Orthorhombic MgHgS2 from first principles

This crystal was derived from MgHgSe2 (Pmn21) by replacing Se by S.

HSE06: hybrid DFT (our DFT code), gave the structure
r2SCAN: meta-GGA DFT (our DFT code), relaxed for itself
r2SCAN+SOC: meta-GGA DFT (our DFT code), relaxed for itself
LDA+SOC: plane-wave DFT (our DFT code), relaxed for itself

Computing times, on virtual CPUs of a shared AMD EPYC server
Method | k-points | One run
HSE06 (our DFT code) | 7×3×5 | 91 s on 2 CPUs
r2SCAN (our DFT code) | 7×3×5 | 46 s on 1 CPU
LDA+SOC (our DFT code) | 7×3×5 | 52 s on 1 CPU
r2SCAN+SOC (our DFT code) | 7×3×5 | 54 s on 2 CPUs
MN15-L (VASP) | 7×3×5 | not given
M06-SX (VASP) | 4×2×3 | not given
One run is the wall time to compute the 8-atom cell from scratch, at fixed geometry with those k-points, plus any analysis of its bands, orbitals and charges, which differs between methods.

The formation energy's elemental references include the S8 molecule.

data_MgHgS2
_symmetry_space_group_name_H-M 'Pmn21'
_symmetry_Int_Tables_number 31
_cell_length_a 4.107
_cell_length_b 8.155
_cell_length_c 5.787
_cell_angle_alpha 90
_cell_angle_beta 90
_cell_angle_gamma 90
loop_
_atom_site_label
_atom_site_fract_x
_atom_site_fract_y
_atom_site_fract_z
Mg1 0 0.122 0.0001
S1 0 0.3686 0.7589
S2 0 0.8868 0.7341
Hg1 0 0.6337 0.9952

Mg has 4 S at 2.45 to 2.46 Å; Hg has 4 S at 2.56 Å.

Method | Band gap (eV) | Formation energy (eV/atom) | Volume per atom (Å³) | Harmonic-mean electron mass (m_e)
HSE06 | 1.86 | −0.906 | 24.23 | n/a
r2SCAN | 1.31 | −0.941 | 24.25 | 0.196
r2SCAN+SOC | 1.32 | −0.955 | 24.11 | 0.196
LDA+SOC | 0.88 | −0.895 | 22.97 | 0.148

In HSE06 the gap is nearly direct.

At 0 K, HSE06 finds no imaginary vibration at the zone centre.